Crystal record: InHfZr2N4 (P2/m)

InHfZr2N4 was built from ScHfZr2N4 (P2/m) by replacing Sc by In.

Method
The geometry is from PBEsol (420 eV cutoff) under symmetry constraints. Values from the hybrid HSE06 and the machine-learned potential SevenNet-l3i5 follow a separate relaxation.

Computing times, on virtual CPUs of a shared AMD EPYC server
Method | k-points | One run
PBEsol | 7×12×7 | 63 s on 1 CPU
r2SCAN | 7×12×7 | 53 s on 1 CPU
HSE06 | 6×10×6 | 66 s on 4 CPUs
SevenNet-l3i5 | n/a | under 1 s on 1 CPU
One run is the wall time to compute the 8-atom cell from scratch, at fixed geometry with those k-points, plus any analysis of its bands, orbitals and charges, which differs between methods.

HSE06 tends to make a metal's bands too wide and its moments too large, so a GGA is often nearer to measurement. The density of states is a broadened average over interpolated bands, and can be 20% or more from the value at the Fermi level itself.

Structure
data_InHfZr2N4
_symmetry_space_group_name_H-M 'P2/m'
_symmetry_Int_Tables_number 10
_cell_length_a 5.598
_cell_length_b 3.209
_cell_length_c 5.641
_cell_angle_alpha 90
_cell_angle_beta 109.65
_cell_angle_gamma 90
loop_
_atom_site_label
_atom_site_fract_x
_atom_site_fract_y
_atom_site_fract_z
N1 0.7433 0 0.244
N2 0.2525 0.5 0.246
In1 0 0 0
Zr1 0 0.5 0.5
Zr2 0.5 0 0.5
Hf1 0.5 0.5 0

Stability
At 0 K, PBEsol finds no imaginary vibration at the zone centre.

Properties
Formation energy (eV/atom): PBEsol gives −1.242, HSE06 gives −1.145, SevenNet-l3i5 gives −1.116
Volume per atom (Å³): PBEsol gives 11.93, HSE06 gives 11.99, SevenNet-l3i5 gives 12.52
Bulk modulus (GPa): PBEsol gives 240, SevenNet-l3i5 gives 216
Density of states at E_F (states/eV per atom): PBEsol gives 0.33, HSE06 gives 0.25
Shear modulus (GPa): PBEsol gives 124, SevenNet-l3i5 gives 85
Debye temperature from elasticity (K): PBEsol gives 532, SevenNet-l3i5 gives 447
Highest phonon at Γ (cm⁻¹): PBEsol gives 551, HSE06 gives 582, SevenNet-l3i5 gives 451

It has no band gap in PBEsol, and the states at the Fermi level are mainly Zr d. It has none in HSE06 either.